Computed properties of Nb3VO8 (C222)

This crystal was built from Nb3TiO8 (C222; itself made from NbO2 by substitution) by replacing Ti by V.

PBEsol: plane-wave DFT (VASP), gave the structure
SevenNet-0: machine-learned potential, relaxed for itself

Computing times, on virtual CPUs of a shared server
Method | k-points | One run
PBEsol (VASP) | 7×7×6 | 4 min on 8 CPUs
SevenNet-0 | n/a | under 1 s on 1 CPU
One run is the wall time to compute the 12-atom cell from scratch, at fixed geometry with those k-points, plus any analysis of its bands, orbitals and charges, which differs between methods.

The density of states is a broadened average over interpolated bands, and can be 20% or more from the value at the Fermi level itself. PBEsol often misses the gap of magnetic compounds like this one. The spins were started parallel, and another order may lie lower.

Property | PBEsol | SevenNet-0
Formation energy (eV/atom) | −2.597 | n/a
Spin moment per atom (μB) | 0.05 | n/a
Volume per atom (Å³) | 11.28 | 13.47
Density of states within 0.4 eV of E_F (states/eV per atom) | 0.31 | n/a

It has no band gap in PBEsol, and the states at the Fermi level are mainly Nb d and V d.

At 0 K, SevenNet-0 finds almost no stiffness against one strain.

The crystal is orthorhombic, C222 (No. 21), with a = 5.595 Å, b = 8.654 Å, c = 5.590 Å. Its sites are O 4g (0, 0.258, 0), 8l (0.247, 0.508, 0.247), 4h (0, 0.240, 1/2); V 2b (0, 1/2, 0); Nb 4k (1/4, 3/4, 0.240), 2d (0, 0, 1/2).